Crystal record: VCr3B3C (Amm2)

The starting structure is that of CrB (Cmcm), with 1/4 of the B replaced by C and 1/4 of the Cr replaced by V in one ordered arrangement.

How was it computed?
We optimised the atoms and lattice with plane-wave PBEsol in GPAW, keeping the symmetry. For comparison we relaxed it with the machine-learned potential PET-OMat-S.

Computing times, on virtual CPUs of a shared server
Method | k-points | One run
PBEsol (GPAW) | 7×14×14 | 2.1 min on 6 CPUs
PET-OMat-S | n/a | under 1 s on 1 CPU
One run is the wall time to compute the 8-atom cell from scratch, at fixed geometry with those k-points, plus any analysis of its bands, orbitals and charges, which differs between methods.

The density of states is a broadened average over interpolated bands, and can be 20% or more from the value at the Fermi level itself. The properties listed below are for a state with no moment on Cr. The formation energy's elemental references include diamond-cubic C.

Where are the atoms?
The crystal is orthorhombic (Amm2). Its primitive cell in extended XYZ format, in Å:
8
Lattice="5.7648 0 0 0 1.4671 3.866 0 -1.4671 3.866" pbc="T T T"
B 4.333 0 3.378
B 1.432 0 3.378
B 0 0 4.409
C 2.882 0 4.308
V 2.882 0 6.585
Cr 4.253 0 1.122
Cr 1.511 0 1.122
Cr 0 0 6.627

What is known of its stability?
At 0 K, PET-OMat-S finds no imaginary vibration in a supercell of 64 atoms.

What does the calculation predict?
Property | PBEsol | PET-OMat-S
Formation energy (eV/atom) | −0.487 | −0.440
Volume per atom (Å³) | 8.17 | 8.34
Bulk modulus (GPa) | n/a | 297
Density of states at E_F (states/eV per atom) | 0.66 | n/a

It has no band gap in PBEsol, and the states at the Fermi level are mainly Cr d.